Relaxed structures: Y3ScAg2

Films of Y3ScAg2 with (110) faces were cut to different thicknesses. Each has the bulk's composition, and bare surfaces. The in-plane lattice was held at the bulk's, and all atoms relaxed.

The (110) surface of Y3ScAg2 (P4/mmm), 5.0 Å film, relaxed in r2SCAN:
12
Lattice="11.8439 0 0 0 5.0922 0 0 0 15.5098" pbc="T T F"
Y 0 2.546 6.49
Y 3.622 2.546 6.506
Y 8.222 2.546 6.506
Ag 1.786 0 6.68
Ag 10.058 0 6.68
Sc 5.922 0 6.881
Sc 5.922 2.546 8.629
Ag 1.786 2.546 8.829
Ag 10.058 2.546 8.829
Y 0 0 9.02
Y 3.622 0 9.004
Y 8.222 0 9.004

The (110) surface of Y3ScAg2 (P4/mmm), 5.0 Å film, relaxed in PBEsol:
12
Lattice="11.6701 0 0 0 5.0192 0 0 0 15.5098" pbc="T T F"
Y 0 2.51 6.466
Y 3.594 2.51 6.502
Y 8.076 2.51 6.502
Ag 1.762 0 6.731
Ag 9.908 0 6.731
Sc 5.835 0 6.877
Sc 5.835 2.51 8.633
Ag 1.762 2.51 8.779
Ag 9.908 2.51 8.779
Y 0 0 9.044
Y 3.594 0 9.008
Y 8.076 0 9.008

The (110) surface of Y3ScAg2 (P4/mmm), 7.5 Å film, relaxed in r2SCAN:
18
Lattice="11.8439 0 0 0 5.0922 0 0 0 18.0196" pbc="T T F"
Y 0 2.546 6.34
Ag 1.807 0 6.565
Ag 10.036 0 6.565
Y 3.548 2.546 6.607
Y 8.296 2.546 6.607
Sc 5.922 0 6.94
Y 0 0 9.01
Y 3.589 0 9.01
Y 8.255 0 9.01
Ag 1.635 2.546 9.01
Sc 5.922 2.546 9.01
Ag 10.209 2.546 9.01
Sc 5.922 0 11.08
Y 3.548 2.546 11.412
Y 8.296 2.546 11.412
Ag 1.807 0 11.454
Ag 10.036 0 11.454
Y 0 2.546 11.679

The (110) surface of Y3ScAg2 (P4/mmm), 7.5 Å film, relaxed in PBEsol:
18
Lattice="11.6701 0 0 0 5.0192 0 0 0 18.0196" pbc="T T F"
Y 0 2.51 6.373
Ag 1.779 0 6.602
Ag 9.891 0 6.602
Y 3.505 2.51 6.632
Y 8.165 2.51 6.632
Sc 5.835 0 6.924
Y 0 0 9.01
Y 3.566 0 9.01
Y 8.104 0 9.01
Ag 1.635 2.51 9.01
Sc 5.835 2.51 9.01
Ag 10.035 2.51 9.01
Sc 5.835 0 11.096
Ag 1.779 0 11.418
Ag 9.891 0 11.418
Y 3.505 2.51 11.388
Y 8.165 2.51 11.388
Y 0 2.51 11.647

The (110) surface of Y3ScAg2 (P4/mmm), 10.0 Å film, relaxed in r2SCAN:
24
Lattice="11.8439 0 0 0 5.0922 0 0 0 20.5294" pbc="T T F"
Y 0 2.546 6.356
Ag 1.855 0 6.605
Ag 9.989 0 6.605
Y 3.622 2.546 6.555
Y 8.222 2.546 6.555
Sc 5.922 0 6.845
Ag 1.728 2.546 8.883
Sc 5.922 2.546 8.868
Ag 10.115 2.546 8.883
Y 0 0 8.968
Y 3.612 0 9.052
Y 8.232 0 9.052
Y 3.612 2.546 11.477
Y 8.232 2.546 11.477
Ag 1.728 0 11.647
Ag 10.115 0 11.647
Y 0 2.546 11.561
Sc 5.922 0 11.661
Sc 5.922 2.546 13.684
Ag 1.855 2.546 13.924
Ag 9.989 2.546 13.924
Y 3.622 0 13.974
Y 8.222 0 13.974
Y 0 0 14.174

The (110) surface of Y3ScAg2 (P4/mmm), 10.0 Å film, relaxed in PBEsol:
24
Lattice="11.6701 0 0 0 5.0192 0 0 0 20.5294" pbc="T T F"
Y 0 2.51 6.391
Y 3.58 2.51 6.593
Y 8.09 2.51 6.593
Ag 1.826 0 6.662
Ag 9.844 0 6.662
Sc 5.835 0 6.865
Ag 1.711 2.51 8.889
Sc 5.835 2.51 8.885
Ag 9.959 2.51 8.889
Y 0 0 8.997
Y 3.59 0 9.075
Y 8.08 0 9.075
Y 0 2.51 11.532
Y 3.59 2.51 11.454
Y 8.08 2.51 11.454
Ag 1.711 0 11.641
Sc 5.835 0 11.645
Ag 9.959 0 11.641
Sc 5.835 2.51 13.664
Y 3.58 0 13.937
Y 8.09 0 13.937
Ag 1.826 2.51 13.867
Ag 9.844 2.51 13.867
Y 0 0 14.138
